Relaxed structures: Cd3Zn3S4Se2

In Cd3Zn3S4Se2, one S atom in 12 (site 1 of 4) was replaced by P, Cl or As. All runs used one cell of 36 atoms, in which the atoms and the lattice relaxed.

P substituting for S (site 1 of 4) in Cd3Zn3S4Se2 (P3m1), 1 in 12, relaxed in PBE:
{"group": "P31m", "cell": {"a": 7.053, "c": 20.234}, "sites": [["Cd", "1a", 0, 0, 0.0006], ["Cd", "2b", "1/3", "2/3", 0.9995], ["Cd", "3c", 0, 0.3256, 0.5026], ["Cd", "3c", 0, 0.3328, 0.8265], ["P", "1a", 0, 0, 0.4531], ["S", "1a", 0, 0, 0.7797], ["S", "2b", "1/3", "2/3", 0.4552], ["S", "2b", "1/3", "2/3", 0.7804], ["S", "3c", 0, 0.3327, 0.9528], ["S", "3c", 0, 0.335, 0.6298], ["Se", "1a", 0, 0, 0.1328], ["Se", "2b", "1/3", "2/3", 0.1318], ["Se", "3c", 0, 0.3349, 0.2959], ["Zn", "1a", 0, 0, 0.3392], ["Zn", "1a", 0, 0, 0.6631], ["Zn", "2b", "1/3", "2/3", 0.3388], ["Zn", "2b", "1/3", "2/3", 0.6639], ["Zn", "3c", 0, 0.3346, 0.1733]]}

Cl substituting for S (site 1 of 4) in Cd3Zn3S4Se2 (P3m1), 1 in 12, relaxed in PBE:
{"group": "P31m", "cell": {"a": 7.097, "c": 20.356}, "sites": [["Cd", "1a", 0, 0, 0.0003], ["Cd", "2b", "1/3", "2/3", 0.0009], ["Cd", "3c", 0, 0.3326, 0.1722], ["Cd", "3c", 0, 0.3587, 0.4924], ["Cl", "1a", 0, 0, 0.5475], ["S", "1a", 0, 0, 0.2191], ["S", "2b", "1/3", "2/3", 0.2181], ["S", "2b", "1/3", "2/3", 0.5474], ["S", "3c", 0, 0.3329, 0.0464], ["S", "3c", 0, 0.333, 0.3688], ["Se", "1a", 0, 0, 0.8676], ["Se", "2b", "1/3", "2/3", 0.8682], ["Se", "3c", 0, 0.336, 0.7048], ["Zn", "1a", 0, 0, 0.3347], ["Zn", "1a", 0, 0, 0.6754], ["Zn", "2b", "1/3", "2/3", 0.3334], ["Zn", "2b", "1/3", "2/3", 0.6641], ["Zn", "3c", 0, 0.3342, 0.8291]]}

As substituting for S (site 1 of 4) in Cd3Zn3S4Se2 (P3m1), 1 in 12, relaxed in PBE:
{"group": "P31m", "cell": {"a": 7.064, "c": 20.295}, "sites": [["As", "1a", 0, 0, 0.5479], ["Cd", "1a", 0, 0, 0.999], ["Cd", "2b", "1/3", "2/3", 0.001], ["Cd", "3c", 0, 0.6657, 0.4954], ["Cd", "3c", 0, 0.6679, 0.173], ["S", "1a", 0, 0, 0.2201], ["S", "2b", "1/3", "2/3", 0.2184], ["S", "2b", "1/3", "2/3", 0.5453], ["S", "3c", 0, 0.664, 0.3688], ["S", "3c", 0, 0.6679, 0.0471], ["Se", "1a", 0, 0, 0.8673], ["Se", "2b", "1/3", "2/3", 0.8692], ["Se", "3c", 0, 0.6631, 0.7054], ["Zn", "1a", 0, 0, 0.3364], ["Zn", "1a", 0, 0, 0.6662], ["Zn", "2b", "1/3", "2/3", 0.3344], ["Zn", "2b", "1/3", "2/3", 0.6621], ["Zn", "3c", 0, 0.6643, 0.8277]]}
